Relaxed structures: MnTe2

In MnTe2, every Te atom was replaced by S or Se. Each began in the structure of MnTe2, and the atoms and the lattice relaxed within its symmetry.

MnTe2 (P-3m1), spin-polarized, relaxed in LDA (GPAW):
{"group": "P-3m1", "cell": {"a": 3.651, "c": 5.809}, "sites": [["Mn", "1a", 0, 0, 0], ["Te", "2d", "1/3", "2/3", 0.2561]]}

MnTe2 (P-3m1), spin-polarized, relaxed in vdW-DF-cx (SIESTA):
{"group": "P-3m1", "cell": {"a": 3.832, "c": 6.003}, "sites": [["Mn", "1a", 0, 0, 0], ["Te", "2d", "1/3", "2/3", 0.2576]]}

MnS2 (P-3m1), spin-polarized, relaxed in rev-vdW-DF2 (VASP):
{"group": "P-3m1", "cell": {"a": 3.318, "c": 5.335}, "sites": [["Mn", "1a", 0, 0, 0], ["S", "2d", "1/3", "2/3", 0.2462]]}

MnS2 (P-3m1), spin-polarized, relaxed in LDA (GPAW):
{"group": "P-3m1", "cell": {"a": 3.203, "c": 5.037}, "sites": [["Mn", "1a", 0, 0, 0], ["S", "2d", "1/3", "2/3", 0.261]]}

MnS2 (P-3m1), spin-polarized, relaxed in vdW-DF-cx (SIESTA):
{"group": "P-3m1", "cell": {"a": 3.308, "c": 5.268}, "sites": [["Mn", "1a", 0, 0, 0], ["S", "2d", "1/3", "2/3", 0.2523]]}

MnSe2 (P-3m1), spin-polarized, relaxed in rev-vdW-DF2 (VASP):
{"group": "P-3m1", "cell": {"a": 3.482, "c": 5.686}, "sites": [["Mn", "1a", 0, 0, 0], ["Se", "2d", "1/3", "2/3", 0.2494]]}

MnSe2 (P-3m1), spin-polarized, relaxed in LDA (GPAW):
{"group": "P-3m1", "cell": {"a": 3.365, "c": 5.456}, "sites": [["Mn", "1a", 0, 0, 0], ["Se", "2d", "1/3", "2/3", 0.258]]}

MnSe2 (P-3m1), spin-polarized, relaxed in vdW-DF-cx (SIESTA):
{"group": "P-3m1", "cell": {"a": 3.527, "c": 5.597}, "sites": [["Mn", "1a", 0, 0, 0], ["Se", "2d", "1/3", "2/3", 0.2548]]}
